Crystal record: Li4Ag4SeS3 (Cm)

Li4Ag4SeS3 was built from LiAgS (Pmn21) by replacing 25% of the S by Se in an ordered pattern.

Our DFT code relaxed the cell in r2SCAN, with our DFT code's soft PAW datasets, plane waves to 500 eV, Gaussian smearing of 0.02 eV. That geometry also served for the hybrid HSE06 (our DFT code). A copy was also relaxed with PBEsol (our DFT code).

Computing times, on virtual CPUs of a shared AMD EPYC server
Method | k-points | One run
r2SCAN (our DFT code) | 5×5×5 | 2.2 min on 1 CPU
PBEsol (our DFT code) | 5×5×5 | 97 s on 1 CPU
HSE06 (our DFT code) | 3×3×3 | 1.8 min on 1 CPU
M06 (VASP) | 3×3×3 | not given
One run is the wall time to compute the 12-atom cell from scratch, at fixed geometry with those k-points, plus any analysis of its bands, orbitals and charges, which differs between methods.

The formation energy's elemental references include the S8 molecule.

data_Li4Ag4SeS3
_symmetry_space_group_name_H-M 'Cm'
_symmetry_Int_Tables_number 8
_cell_length_a 8.772
_cell_length_b 8.176
_cell_length_c 7.533
_cell_angle_alpha 90
_cell_angle_beta 125.44
_cell_angle_gamma 90
loop_
_atom_site_label
_atom_site_fract_x
_atom_site_fract_y
_atom_site_fract_z
Li1 0.9967 0 0.9792
Li2 0.4863 0 0.9771
Li3 0.2694 0.245 0.0326
Se1 0.6466 0 0.7831
S1 0.1471 0 0.7933
S2 0.1071 0.2522 0.2089
Ag1 0.3083 0 0.4351
Ag2 0.8123 0 0.4558
Ag3 0.1159 0.2363 0.5466

Band gap (eV): r2SCAN gives 1.27, HSE06 gives 1.83, PBEsol gives 0.78
Formation energy (eV/atom): r2SCAN gives −0.804, PBEsol gives −0.678
Volume per atom (Å³): r2SCAN gives 18.34, PBEsol gives 17.72
Bulk modulus (GPa): PBEsol gives 51

In r2SCAN the gap is direct in this ordered cell; the valence edge is mainly S p and Ag d. M06 typically makes a semiconductor's gap 0.5 eV too wide. The hybrid M06 in the program VASP disagrees on the band gap, giving 2.72 eV.

At 0 K, r2SCAN finds no imaginary vibration at the zone centre.